Computed properties of TaNbN (P31m)

The starting structure is that of Ta2N (P-31m), with 1/2 of the Ta replaced by Nb in one ordered arrangement.

Structure relaxed by r2SCAN in the program VASP. Relaxed separately: the machine-learned potential MACE-MPA-0.

Computing times, on virtual CPUs of a shared server
Method | k-points | One run
r2SCAN (VASP) | 7×7×7 | not given
r2SCAN (GPAW) | 7×7×7 | 6.1 min on 8 CPUs
TPSS (VASP) | 7×7×7 | not given
MACE-MPA-0 | n/a | under 1 s on 1 CPU
One run is the wall time to compute the 9-atom cell from scratch, at fixed geometry with those k-points, plus any analysis of its bands, orbitals and charges, which differs between methods.

The density of states is a broadened average over interpolated bands, and can be 20% or more from the value at the Fermi level itself.

The crystal is trigonal (P31m). Its primitive cell in extended XYZ format, in Å:
9
Lattice="5.2973 0 0 -2.6486 4.5876 0 0 0 4.9613" pbc="T T T"
N 2.649 1.529 2.492
N 0 3.058 2.492
N 0 0 4.957
Nb 0.884 1.531 1.224
Nb -1.765 3.057 1.224
Nb 3.529 0 1.224
Ta 1.765 3.057 3.731
Ta -0.884 1.53 3.731
Ta 1.767 0 3.731

Formation energy (eV/atom): r2SCAN gives −1.065, MACE-MPA-0 gives −0.892
Volume per atom (Å³): r2SCAN gives 13.40, MACE-MPA-0 gives 13.67
Bulk modulus (GPa): MACE-MPA-0 gives 279
Density of states within 0.4 eV of E_F (states/eV per atom): r2SCAN gives 0.37

It has no band gap in r2SCAN, and the states at the Fermi level are mainly Nb d and Ta d.

At 0 K, MACE-MPA-0 finds no imaginary vibration in a supercell of 72 atoms.